Tetragonal Ag2ZnSiSe4 from first principles

The starting structure is that of CuGaSe2 (I-42d), with Cu replaced by Ag and Ga replaced by equal parts of Zn and Si in one ordered arrangement.

How was it computed?
Structure relaxed by PBE in the program VASP. Also run on that structure: the hybrid HSE06@PBE (GPAW). Relaxed separately: the machine-learned potential MACE-MPA-0.

Computing times, on virtual CPUs of a shared server
Method | k-points | One run
PBE (VASP) | 6×6×6 | not given
HSE06@PBE (GPAW) | 3×3×3 | 2.9 min on 2 CPUs
MACE-MPA-0 | n/a | under 1 s on 1 CPU
One run is the wall time to compute the 8-atom cell from scratch, at fixed geometry with those k-points, plus any analysis of its bands, orbitals and charges, which differs between methods.

What does the calculation predict?
Band gap (eV): PBE gives 0.76, HSE06@PBE gives 1.72
Formation energy (eV/atom): PBE gives −0.388, MACE-MPA-0 gives −0.398
Volume per atom (Å³): PBE gives 24.88, MACE-MPA-0 gives 24.93
Bulk modulus (GPa): PBE gives 51, MACE-MPA-0 gives 49
Harmonic-mean electron mass (m_e): PBE gives 0.096
Shear modulus (GPa): PBE gives 17, MACE-MPA-0 gives 14
Debye temperature from elasticity (K): PBE gives 209, MACE-MPA-0 gives 186
Highest TO phonon at Γ (cm⁻¹): PBE gives 372, MACE-MPA-0 gives 360

In PBE the gap is direct; the valence edge is mainly Se p and Ag d.

What is known of its stability?
At 0 K, PBE finds no imaginary vibration at the zone centre.

Where are the atoms?
{"space_group": "I-4 (No. 82)", "abc_angstrom": [6.005, 6.005, 11.036], "angles": [90, 90, 90], "sites": [["Si", "2d", 0.5, 0, 0.25], ["Zn", "2b", 0, 0, 0.5], ["Se", "8g", 0.2648, 0.2124, 0.3702], ["Ag", "2c", 0, 0.5, 0.25], ["Ag", "2a", 0, 0, 0]]}

Zn has 4 Se at 2.49 Å; Si has 4 Se at 2.32 Å; Ag has 4 Se at 2.65 to 2.70 Å.